Nb3Mo5 (Amm2)

This crystal was modelled from Ta3Mo5 (Amm2) by replacing Ta by Nb.

How was it computed?
Structure relaxed by r2SCAN in our DFT code. Relaxed separately: the hybrid HSE06 (our DFT code).

Computing times, on virtual CPUs of a shared AMD EPYC server
Method | k-points | One run
r2SCAN (our DFT code) | 11×6×6 | 96 s on 1 CPU
TM (VASP) | 11×6×6 | not given
r2SCAN+SOC (our DFT code) | 11×6×6 | 2.6 min on 2 CPUs
HSE06 (our DFT code) | 9×5×5 | 1.7 min on 4 CPUs
One run is the wall time to compute the 8-atom cell from scratch, at fixed geometry with those k-points, plus any analysis of its bands, orbitals and charges, which differs between methods.

The resistivity is only the part that phonons cause in a perfect, ordered crystal, by the Boltzmann equation with harmonic phonons and no thermal expansion. In tests, half of 74 compounds measured 1.1 to 2 times r2SCAN's value, or 1.2 to 2.1 times PBEsol's, in part from their defects. A quarter measured more, carbides often several times as much, and a few about a third less than was computed. The mean over directions is the inverse of the mean conductivity, and is near a polycrystal's value. HSE06 tends to make a metal's bands too wide and its moments too large, so a GGA is often nearer to measurement.

Where are the atoms?
The crystal is orthorhombic (Amm2). Its primitive cell in JSON:
{"lattice_angstrom": [[3.1962, 0.0, 0.0], [0.0, 6.4035, 3.2084], [0.0, -6.4035, 3.2084]], "species": ["Mo", "Mo", "Mo", "Mo", "Mo", "Nb", "Nb", "Nb"], "fractional": [[0.0, 0.4848, 0.4848], [0.0, 0.2394, 0.7384], [0.0, 0.7384, 0.2394], [0.5, 0.3692, 0.1179], [0.5, 0.1179, 0.3692], [0.0, 0.9973, 0.9973], [0.5, 0.8643, 0.6099], [0.5, 0.6099, 0.8643]]}

What does the calculation predict?
Method | Formation energy (eV/atom) | Volume per atom (Å³) | Resistivity from phonons at 300 K (mean over directions), in μΩ cm
r2SCAN | −0.093 | 16.42 | 5.31
HSE06 | −0.095 | 16.19 | n/a

It has no band gap in r2SCAN, and the states at the Fermi level are mainly Mo d and Nb d. It has none in HSE06 either.

What is known of its stability?
At 0 K, r2SCAN finds no imaginary vibration in a supercell of 128 atoms.